Relaxed structures: Li2RhScO4

In Li2RhScO4, every Sc atom was replaced by Ga or In. Each began in the structure of Li2RhScO4, and the atoms and the lattice relaxed within its symmetry.

Li2RhScO4 (P-3m1), unstable to distortion according to a learned potential, relaxed in optB88-vdW (VASP):
{"group": "P-3m1", "cell": {"a": 3.188, "c": 11.14}, "sites": [["Li", "2d", "1/3", "2/3", 0.2451], ["O", "2d", "1/3", "2/3", 0.0863], ["O", "2d", "1/3", "2/3", 0.4038], ["Rh", "1a", 0, 0, 0], ["Sc", "1b", 0, 0, 0.5]]}

Li2RhScO4 (P-3m1), unstable to distortion according to a learned potential, relaxed in LAK (VASP):
{"group": "P-3m1", "cell": {"a": 3.203, "c": 11.181}, "sites": [["Li", "2d", "1/3", "2/3", 0.2465], ["O", "2d", "1/3", "2/3", 0.0887], ["O", "2d", "1/3", "2/3", 0.404], ["Rh", "1a", 0, 0, 0], ["Sc", "1b", 0, 0, 0.5]]}

Li2RhScO4 (P-3m1), unstable to distortion according to a learned potential, relaxed in r2SCAN (GPAW):
{"group": "P-3m1", "cell": {"a": 3.178, "c": 11.207}, "sites": [["Li", "2d", "1/3", "2/3", 0.2459], ["O", "2d", "1/3", "2/3", 0.0866], ["O", "2d", "1/3", "2/3", 0.4051], ["Rh", "1a", 0, 0, 0], ["Sc", "1b", 0, 0, 0.5]]}

Li2RhScO4 (P-3m1), unstable to distortion according to a learned potential, relaxed in PBE (CP2K):
{"group": "P-3m1", "cell": {"a": 3.206, "c": 11.152}, "sites": [["Li", "2d", "1/3", "2/3", 0.2452], ["O", "2d", "1/3", "2/3", 0.086], ["O", "2d", "1/3", "2/3", 0.4044], ["Rh", "1a", 0, 0, 0], ["Sc", "1b", 0, 0, 0.5]]}

Li2RhGaO4 (P-3m1), unstable to distortion according to a learned potential, relaxed in r2SCAN (GPAW):
{"group": "P-3m1", "cell": {"a": 3.063, "c": 11.249}, "sites": [["Ga", "1b", 0, 0, 0.5], ["Li", "2d", "1/3", "2/3", 0.2515], ["O", "2d", "1/3", "2/3", 0.0932], ["O", "2d", "1/3", "2/3", 0.4102], ["Rh", "1a", 0, 0, 0]]}

Li2RhGaO4 (P-3m1), unstable to distortion according to a learned potential, relaxed in PBE (CP2K):
{"group": "P-3m1", "cell": {"a": 3.111, "c": 11.186}, "sites": [["Ga", "1b", 0, 0, 0.5], ["Li", "2d", "1/3", "2/3", 0.2499], ["O", "2d", "1/3", "2/3", 0.0916], ["O", "2d", "1/3", "2/3", 0.4088], ["Rh", "1a", 0, 0, 0]]}

Li2RhInO4 (P-3m1), unstable to distortion according to a learned potential, relaxed in optB88-vdW (VASP):
{"group": "P-3m1", "cell": {"a": 3.245, "c": 11.237}, "sites": [["In", "1b", 0, 0, 0.5], ["Li", "2d", "1/3", "2/3", 0.2399], ["O", "2d", "1/3", "2/3", 0.0823], ["O", "2d", "1/3", "2/3", 0.3975], ["Rh", "1a", 0, 0, 0]]}

Li2RhInO4 (P-3m1), unstable to distortion according to a learned potential, relaxed in r2SCAN (GPAW):
{"group": "P-3m1", "cell": {"a": 3.225, "c": 11.291}, "sites": [["In", "1b", 0, 0, 0.5], ["Li", "2d", "1/3", "2/3", 0.2416], ["O", "2d", "1/3", "2/3", 0.0833], ["O", "2d", "1/3", "2/3", 0.3998], ["Rh", "1a", 0, 0, 0]]}

Li2RhInO4 (P-3m1), unstable to distortion according to a learned potential, relaxed in PBE (CP2K):
{"group": "P-3m1", "cell": {"a": 3.272, "c": 11.258}, "sites": [["In", "1b", 0, 0, 0.5], ["Li", "2d", "1/3", "2/3", 0.2396], ["O", "2d", "1/3", "2/3", 0.0814], ["O", "2d", "1/3", "2/3", 0.3976], ["Rh", "1a", 0, 0, 0]]}

Li2RhGaO4 (P-3m1), held on the lattice of Li2RhScO4, relaxed in PBEsol (ABINIT):
{"group": "P-3m1", "cell": {"a": 3.163, "c": 11.03}, "sites": [["Ga", "1b", 0, 0, 0.5], ["Li", "2d", "1/3", "2/3", 0.2477], ["O", "2d", "1/3", "2/3", 0.0858], ["O", "2d", "1/3", "2/3", 0.4105], ["Rh", "1a", 0, 0, 0]]}

Li2RhGaO4 (P-3m1), held on the lattice of Li2RhScO4, relaxed in r2SCAN (GPAW):
{"group": "P-3m1", "cell": {"a": 3.178, "c": 11.206}, "sites": [["Ga", "1b", 0, 0, 0.5], ["Li", "2d", "1/3", "2/3", 0.2497], ["O", "2d", "1/3", "2/3", 0.0882], ["O", "2d", "1/3", "2/3", 0.412], ["Rh", "1a", 0, 0, 0]]}

Li2RhGaO4 (P-3m1), held on the lattice of Li2RhScO4, relaxed in PBE (CP2K):
{"group": "P-3m1", "cell": {"a": 3.206, "c": 11.151}, "sites": [["Ga", "1b", 0, 0, 0.5], ["Li", "2d", "1/3", "2/3", 0.2482], ["O", "2d", "1/3", "2/3", 0.0873], ["O", "2d", "1/3", "2/3", 0.41], ["Rh", "1a", 0, 0, 0]]}
